Relaxed structures from a DFT study of interstitial Mo in CaF2 (Fm-3m)

They can include metastable forms and reference structures, such as a clean host or a free molecule. Learned potentials proposed many of the starting structures, and made any amorphous part.

A periodic cell (Ca20F40Mo, charge -1, net moment 1 μB), relaxed in HSE06:
61
Lattice="-2.7192 5.4383 8.1575 8.1575 5.4383 2.7192 -8.1575 5.4383 -2.7192" pbc="T T T"
F -6.689 6.881 -1.589
Ca -5.443 5.399 -0.094
Ca -2.632 2.799 0.01
Ca -2.694 8.169 0.009
F -4.018 4.118 1.316
F -1.307 4.141 1.324
F -4.159 6.821 1.321
F -1.375 6.833 1.334
F 1.379 9.513 1.282
F -1.321 9.56 1.342
F 4.133 3.997 1.436
F 1.351 4.085 1.401
F -3.99 9.595 1.378
F 1.287 6.832 1.492
F 4.23 6.863 1.531
Ca 0.036 2.673 2.592
Ca 2.781 5.423 2.644
Ca -2.706 5.48 2.68
Ca -0.001 8.226 2.703
Ca -2.635 10.944 2.746
Mo -8.055 8.131 2.767
Ca -5.216 8.213 2.773
F 0.796 11.568 3.391
F -1.353 4.197 4.003
F -1.336 6.89 4.024
F -6.79 9.568 3.992
F -9.616 9.715 4.009
F 1.436 3.856 4.079
F 1.453 6.639 4.093
F -4.033 6.818 4.101
F 4.173 6.822 4.11
F 6.815 6.824 4.06
F 1.474 9.277 4.056
F -4.023 9.604 4.12
F -1.344 9.563 4.052
F -4.059 12.261 4.097
F -1.405 12.414 4.194
Ca -0.021 5.585 5.436
Ca 2.807 8.089 5.398
Ca -2.716 8.196 5.432
Ca -5.438 10.921 5.448
Ca -2.846 13.75 5.437
Ca 0.124 10.746 5.468
F -1.327 6.925 6.717
F 1.511 9.396 6.703
F -6.756 9.51 6.749
F -1.423 9.53 6.724
F 4.08 9.589 6.738
F 1.384 6.81 6.818
F -4.038 6.869 6.783
F -4.06 9.598 6.798
F -6.758 12.229 6.802
F -4.074 12.288 6.8
F -1.449 12.513 6.77
F 0.183 11.04 8.034
Ca -2.697 5.505 8.127
Ca 0.047 8.312 8.112
Ca -2.581 10.937 8.134
Ca 2.562 10.923 8.114
Ca 0.049 13.413 8.309
F 4.002 9.61 9.512

A periodic cell (Ca20F40Mo, charge -1, net moment 1 μB), relaxed in DD-RSH-CAM:
61
Lattice="-2.7192 5.4383 8.1575 8.1575 5.4383 2.7192 -8.1575 5.4383 -2.7192" pbc="T T T"
F -4.098 4.069 -1.362
F -6.811 6.81 -1.298
F -4.112 6.765 -1.338
Ca -2.792 2.663 -0.006
Ca -5.433 5.382 0.045
Ca -0.032 5.486 0.046
Ca -2.746 8.159 0.007
Ca -0.023 10.923 0.106
F -1.477 4.064 1.144
F 1.441 4.068 1.199
F 1.396 6.819 1.323
F -1.386 6.893 1.274
F -4.101 4.016 1.374
F 4.077 4.056 1.391
F -3.982 6.729 1.382
F 4.039 6.763 1.388
F -6.68 9.19 1.353
F -4.064 9.477 1.37
F -1.38 9.54 1.366
F -6.635 6.543 1.475
F 1.307 9.47 1.578
Ca -0.04 2.957 2.529
Ca -2.537 5.389 2.749
Ca 2.578 5.379 2.749
Ca -5.299 8.029 2.719
Mo -8.253 8.134 2.652
Ca -2.705 10.84 2.725
F -0.121 5.311 2.81
Ca -0.023 8.002 2.75
F -6.819 9.383 3.962
F -4.136 12.161 4.044
F 4.066 6.728 4.074
F -4.105 6.753 4.15
F 6.761 6.836 4.137
F -1.38 9.446 4.055
F 1.341 9.359 4.149
F -4.098 9.494 4.068
F 1.426 6.772 4.175
F -1.499 6.907 4.161
F -1.353 12.062 4.207
F -9.267 9.912 4.548
Ca -0.134 5.557 5.388
Ca 2.723 8.113 5.442
Ca 0.027 10.679 5.416
Ca -5.499 10.82 5.413
Ca -2.957 13.56 5.389
Ca -2.792 8.193 5.481
F -4.158 9.494 6.737
F 1.33 6.741 6.838
F -1.434 6.985 6.834
F 1.32 9.423 6.848
F 3.957 9.499 6.798
F -1.443 9.641 6.769
F 1.312 12.146 6.842
F -4.174 12.172 6.778
F -1.449 12.475 6.812
F -4.134 6.769 6.856
Ca 0.006 8.103 8.177
Ca 2.683 10.858 8.194
Ca -0.042 13.651 8.278
F 4.087 9.501 9.553
